Relaxed structures: InGa4As3Sb2

Films of InGa4As3Sb2 with (010) faces were cut to different thicknesses. Each has the bulk's composition, and bare surfaces. Indices refer to the conventional cell of the ordered crystal (Cm). The in-plane lattice was held at the bulk's, and all atoms relaxed.

InGa4As3Sb2 (Cm), relaxed in PBEsol (GPAW):
{"group": "Cm", "cell": {"a": 13.898, "b": 4.201, "c": 10.277, "beta": 119.44}, "sites": [["As", "2a", 0.0038, 0, 0.2646], ["As", "2a", 0.1051, 0.5, 0.6421], ["As", "2a", 0.2915, 0.5, 0.4338], ["Ga", "2a", 0.0009, 0, 0.0226], ["Ga", "2a", 0.1013, 0.5, 0.3984], ["Ga", "2a", 0.1907, 0, 0.7858], ["Ga", "2a", 0.3073, 0.5, 0.2045], ["In", "2a", 0.3998, 0, 0.5887], ["Sb", "2a", 0.1992, 0, 0.0484], ["Sb", "2a", 0.4002, 0, 0.8609]]}

The (010) surface of InGa4As3Sb2 (Cm), 4.2 Å film, relaxed in PBEsol (GPAW):
20
Lattice="12.5847 0 0 -2.8146 9.884 0 0 0 15.1006" pbc="T T F"
Sb 10.982 0.468 5.922
Sb 6.627 6.427 6.159
As -0.051 4.703 6.275
As 1.143 8.548 6.346
As 5.345 2.472 6.442
In 10.762 2.981 7.141
Ga 6.412 8.855 7.179
Ga -0.449 6.916 7.256
Ga 3.726 0.875 7.372
Ga 5.056 4.704 7.406
Ga 8.611 5.817 7.728
Ga -2.644 9.646 7.695
Ga 7.251 1.974 7.845
Ga 1.527 3.913 7.922
In 3.063 7.923 7.96
As 10.23 7.414 8.659
As 8.843 3.606 8.754
As 4.834 9.645 8.825
Sb 1.742 1.485 8.941
Sb 3.282 5.41 9.178

The (010) surface of InGa4As3Sb2 (Cm), 6.3 Å film, relaxed in PBEsol (GPAW):
30
Lattice="12.5847 0 0 -2.8146 9.884 0 0 0 17.2011" pbc="T T F"
Sb 11.252 0.382 6.146
Sb 7.043 6.364 6.191
As 1.275 8.464 6.242
As 0.055 4.676 6.322
As 5.69 2.303 6.359
In 10.677 3.029 6.846
Ga 3.755 0.898 6.937
Ga 5.188 4.633 6.9
Ga 6.404 8.809 6.922
Ga -0.524 6.965 6.97
Sb 1.807 1.585 8.601
Ga 6.785 2.062 8.601
As 8.797 3.584 8.601
Ga 0.941 4.151 8.601
Sb 3.304 5.378 8.601
Ga 8.188 6.001 8.601
As 10.265 7.453 8.601
In 2.503 8.093 8.601
As 4.743 9.547 8.601
Ga 9.467 9.832 8.601
Ga -0.524 6.965 10.231
Ga 3.755 0.898 10.264
Ga 5.188 4.633 10.301
Ga 6.404 8.809 10.279
In 10.677 3.029 10.355
As 5.69 2.303 10.842
As 0.055 4.676 10.88
Sb 7.043 6.364 11.01
As 1.275 8.464 10.959
Sb 11.252 0.382 11.055

The (010) surface of InGa4As3Sb2 (Cm), 8.4 Å film, relaxed in PBEsol (GPAW):
40
Lattice="12.5847 0 0 -2.8146 9.884 0 0 0 19.3016" pbc="T T F"
Sb 11.238 0.38 6.111
Sb 7.02 6.394 6.172
As 1.261 8.453 6.184
As 5.716 2.315 6.339
As 0.04 4.643 6.309
Ga 3.828 0.873 6.978
In 10.729 2.985 7.01
Ga 5.24 4.624 6.983
Ga -0.447 6.919 7.07
Ga 6.461 8.813 7.065
In 2.62 8.069 8.422
Ga 9.641 9.758 8.43
Ga 6.855 2.06 8.531
Ga 1.099 4.067 8.468
Ga 8.291 5.987 8.479
Sb 1.924 1.539 8.635
As 8.838 3.576 8.697
Sb 3.377 5.375 8.653
As 10.363 7.392 8.688
As 4.785 9.562 8.697
Sb 11.076 0.433 10.648
As 5.478 2.45 10.614
As -0.1 4.62 10.604
As 1.138 8.518 10.605
Sb 6.809 6.481 10.666
Ga 3.406 1.045 10.822
Ga -0.845 7.002 10.771
Ga 5.984 9.009 10.834
In 10.319 3.127 10.88
Ga 4.756 4.816 10.871
Ga 7.253 1.977 12.232
Ga 1.576 3.871 12.237
Ga 8.713 5.815 12.324
In 3.029 7.927 12.292
Ga -2.459 9.566 12.319
As -1.984 7.257 12.962
As 4.925 9.585 12.992
Sb 2.135 1.452 13.129
As 8.96 3.511 13.118
Sb 3.538 5.322 13.19
